Relaxed structures: Cs2Ag8Te3Se3

In Cs2Ag8Te3Se3, every Cs atom was replaced by Na, K or Rb. Each began in the structure of Cs2Ag8Te3Se3, and the atoms and the lattice relaxed within its symmetry.

Rb2Ag8Te3Se3 (Pmm2), held on the lattice of Cs2Ag8Te3Se3, relaxed in PBEsol:
{"group": "Pmm2", "cell": {"a": 4.383, "b": 10.758, "c": 8.854}, "sites": [["Ag", "2g", 0, 0.1442, 0.765], ["Ag", "2g", 0, 0.183, 0.249], ["Ag", "2h", 0.5, 0.1594, 0.0097], ["Ag", "2h", 0.5, 0.1747, 0.483], ["Rb", "1b", 0, 0.5, 0.0097], ["Rb", "1b", 0, 0.5, 0.4826], ["Se", "1a", 0, 0, 0.0215], ["Se", "2h", 0.5, 0.3185, 0.2419], ["Te", "1a", 0, 0, 0.4883], ["Te", "2h", 0.5, 0.3055, 0.7505]]}
